Relaxed structures: Cd3ZnSe4

One point defect at a time was put into Cd3ZnSe4: Cd-on-Zn antisite; Se vacancy (site 2 of 4); Cd-on-Se antisite (site 4 of 4). The perfect cell has 32 atoms. Its lattice was held, and the atoms relaxed.

Cd3ZnSe4 (P3m1), relaxed in PBE (VASP):
{"group": "P3m1", "cell": {"a": 4.297, "c": 14.139}, "sites": [["Cd", "1a", 0, 0, 0.2488], ["Cd", "1c", "2/3", "1/3", 0.5065], ["Cd", "1c", "2/3", "1/3", 0.9908], ["Se", "1a", 0, 0, 0.0595], ["Se", "1a", 0, 0, 0.5744], ["Se", "1c", "2/3", "1/3", 0.3171], ["Se", "1c", "2/3", "1/3", 0.8009], ["Zn", "1a", 0, 0, 0.7503]]}

A neutral Cd-on-Zn antisite in Cd3ZnSe4 (P3m1), 32-atom cell, relaxed in PBE (VASP):
{"group": "P3m1", "cell": {"a": 8.594, "c": 14.139}, "sites": [["Cd", "1b", "1/3", "2/3", 0.2479], ["Cd", "1b", "1/3", "2/3", 0.7516], ["Cd", "1c", "2/3", "1/3", 0.0118], ["Cd", "1c", "2/3", "1/3", 0.4922], ["Cd", "3d", 0.165, 0.3301, 0.496], ["Cd", "3d", 0.1652, 0.3304, 0.0059], ["Cd", "3d", 0.3351, 0.1676, 0.7509], ["Se", "1b", "1/3", "2/3", 0.4362], ["Se", "1b", "1/3", "2/3", 0.9413], ["Se", "1c", "2/3", "1/3", 0.201], ["Se", "1c", "2/3", "1/3", 0.6813], ["Se", "3d", 0.1588, 0.3176, 0.1952], ["Se", "3d", 0.1663, 0.3326, 0.6848], ["Se", "3d", 0.3327, 0.1664, 0.4257], ["Se", "3d", 0.3364, 0.1682, 0.9395], ["Zn", "3d", 0.3317, 0.1659, 0.2498]]}

A neutral Se vacancy (site 2 of 4) in Cd3ZnSe4 (P3m1), 32-atom cell, relaxed in PBE (VASP):
31
Lattice="8.5939 0 0 -4.297 7.4426 0 0 0 14.1389" pbc="T T T"
Cd 2.136 1.729 0.947
Se -0.031 4.88 2.716
Se 4.302 4.88 2.716
Se 6.433 1.195 2.752
Zn 2.136 3.327 3.115
Zn -2.161 3.785 3.595
Zn 0.463 7.066 3.666
Zn 3.808 7.066 3.666
Se 2.136 3.637 5.76
Se -0.003 7.366 6.029
Se 4.274 7.366 6.029
Se 6.433 3.658 6.057
Cd 2.136 1.272 6.93
Cd 0.055 4.848 6.976
Cd 4.216 4.848 6.976
Cd 6.433 1.175 7.062
Se 2.136 1.305 9.603
Se 6.433 1.234 9.734
Se -0.011 5.036 9.652
Se 4.283 5.036 9.652
Cd -2.161 3.761 10.607
Cd 2.136 3.781 10.634
Cd 0.045 0.072 10.742
Cd 4.226 0.072 10.742
Se -2.161 3.774 13.285
Se 2.136 3.877 13.286
Se 0.217 0.263 13.433
Se 4.054 0.263 13.433
Cd 6.433 1.194 14.094
Cd -0.035 5.158 14.121
Cd 4.306 5.158 14.121

A neutral Cd-on-Se antisite (site 4 of 4) in Cd3ZnSe4 (P3m1), 32-atom cell, relaxed in PBE (VASP):
{"group": "P3m1", "cell": {"a": 8.594, "c": 14.139}, "sites": [["Cd", "1a", 0, 0, 0.0123], ["Cd", "1a", 0, 0, 0.4576], ["Cd", "1a", 0, 0, 0.6608], ["Cd", "1c", "2/3", "1/3", 0.7538], ["Cd", "3d", 0.1677, 0.3354, 0.7552], ["Cd", "3d", 0.5006, 0.0011, 0.0105], ["Cd", "3d", 0.5023, 0.0046, 0.4986], ["Se", "1a", 0, 0, 0.2025], ["Se", "1c", "2/3", "1/3", 0.4267], ["Se", "1c", "2/3", "1/3", 0.9424], ["Se", "3d", 0.0004, 0.5002, 0.6865], ["Se", "3d", 0.1667, 0.3333, 0.9439], ["Se", "3d", 0.1726, 0.3451, 0.4242], ["Se", "3d", 0.5009, 0.0018, 0.2001], ["Zn", "1c", "2/3", "1/3", 0.2506], ["Zn", "3d", 0.1689, 0.3378, 0.2477]]}
